Monoclinic GeBiSe from first principles

This crystal was built from GeSbSe (C2/m) by replacing Sb by Bi.

The geometry is from r2SCAN+D3(BJ) (VASP, 500 eV cutoff) under symmetry constraints. Single-point runs followed with the hybrid HSE06+D3(BJ) (VASP) and mTASK (VASP). Values from the machine-learned potential PET-MAD-S 1.6+D3(BJ) follow a separate relaxation.

Computing times, on virtual CPUs of a shared Intel Xeon server
Method | k-points | One run
r2SCAN+D3(BJ) (VASP) | 10×10×6 | not given
r2SCAN+D3(BJ) (GPAW) | 10×10×6 | 8 min on 8 CPUs
mTASK (VASP) | 10×10×6 | not given
B3PW91 (VASP) | 4×4×3 | not given
HSE06+D3(BJ) (VASP) | 6×6×3 | not given
PET-MAD-S 1.6+D3(BJ) | n/a | under 1 s on 1 CPU
One run is the wall time to compute the 6-atom cell from scratch, at fixed geometry with those k-points, plus any analysis of its bands, orbitals and charges, which differs between methods. Semilocal runs correct the energies, forces and stresses of B3PW91 (VASP) for a coarse k-mesh, and a single run's time leaves them out.

Spin-orbit coupling is left out of the properties listed below, though the crystal holds Bi. mTASK is a more strongly nonlocal form of the meta-GGA TASK, made for the gaps of low-dimensional materials.

Property | Method and value
Band gap (eV) | r2SCAN+D3(BJ) gives 0.02, HSE06+D3(BJ) gives 0.24, mTASK gives 0.47
Formation energy (eV/atom) | r2SCAN+D3(BJ) gives −0.082, PET-MAD-S 1.6+D3(BJ) gives −0.089
Volume per atom (Å³) | r2SCAN+D3(BJ) gives 29.64, PET-MAD-S 1.6+D3(BJ) gives 29.91
Bulk modulus (GPa) | PET-MAD-S 1.6+D3(BJ) gives 21

At 0 K, PET-MAD-S 1.6+D3(BJ) finds no imaginary vibration in a supercell of 48 atoms.

data_GeBiSe
_symmetry_space_group_name_H-M 'C2/m'
_symmetry_Int_Tables_number 12
_cell_length_a 11.678
_cell_length_b 4.286
_cell_length_c 7.106
_cell_angle_alpha 90
_cell_angle_beta 90.12
_cell_angle_gamma 90
loop_
_atom_site_label
_atom_site_fract_x
_atom_site_fract_y
_atom_site_fract_z
Ge1 0.0585 0 0.298
Se1 0.1394 0 0.6087
Bi1 0.6211 0 0.0751